SrAuTeF (P4/nmm)

SrAuTeF was built from SrCuTeF (P4/nmm) by replacing Cu by Au.

Structure relaxed by PBEsol in the program Quantum ESPRESSO. Relaxed separately: the hybrid HSE06 (VASP) and the machine-learned potential PET-MAD-S 1.6+D3(BJ).

Computing times, on virtual CPUs of a shared Intel Xeon server
Method | k-points | One run
PBEsol (Quantum ESPRESSO) | 5×5×2 | 3.1 min on 1 CPU
r2SCAN (VASP) | 5×5×2 | not given
mBEEF (VASP) | 5×5×2 | not given
CAM-B3LYP (VASP) | 4×4×2 | not given
HSE06 (VASP) | 4×4×2 | not given
PET-MAD-S 1.6+D3(BJ) | n/a | under 1 s on 1 CPU
One run is the wall time to compute the 8-atom cell from scratch, at fixed geometry with those k-points, plus any analysis of its bands, orbitals and charges, which differs between methods. Semilocal runs correct the energies, forces and stresses of CAM-B3LYP (VASP) and HSE06 (VASP) for a coarse k-mesh, and a single run's time leaves them out.

A machine-learned potential finds that this structure, once disturbed, distorts and gains at least 55 meV per atom. Spin-orbit coupling is left out of the properties listed below, though the crystal holds Te. The HSE06 k-mesh is coarse, which can put its gap about 0.05 eV off.

Band gap (eV): PBEsol gives 0.61, HSE06 gives 1.43
Formation energy (eV/atom): PBEsol gives −1.841, HSE06 gives −1.979, PET-MAD-S 1.6+D3(BJ) gives −2.055
Volume per atom (Å³): PBEsol gives 21.53, HSE06 gives 22.49, PET-MAD-S 1.6+D3(BJ) gives 22.01
Harmonic-mean electron mass (m_e): PBEsol gives 0.168, HSE06 gives 0.226
Harmonic-mean hole mass (m_e): PBEsol gives 0.32, HSE06 gives 0.44
Highest TO phonon at Γ (cm⁻¹): PBEsol gives 247, PET-MAD-S 1.6+D3(BJ) gives 264

In PBEsol the gap is direct; the valence edge is mainly Te p and Au d. CAM-B3LYP typically makes a semiconductor's gap 2.5 eV too wide. The hybrid CAM-B3LYP in the program VASP disagrees on the band gap, giving 3.97 eV.

At 0 K, PBEsol finds almost no stiffness against one strain, though PBEsol+D3 in the program GPAW finds no imaginary vibration at the zone centre.

{"space_group": "P4/nmm (No. 129, origin choice 1)", "abc_angstrom": [4.296, 4.296, 9.331], "angles": [90, 90, 90], "sites": [["F", "2b", 0, 0, 0.5], ["Au", "2a", 0, 0, 0], ["Sr", "2c", 0.5, 0, 0.3595], ["Te", "2c", 0, 0.5, 0.2015]]}

Sr has 4 F at 2.52 Å.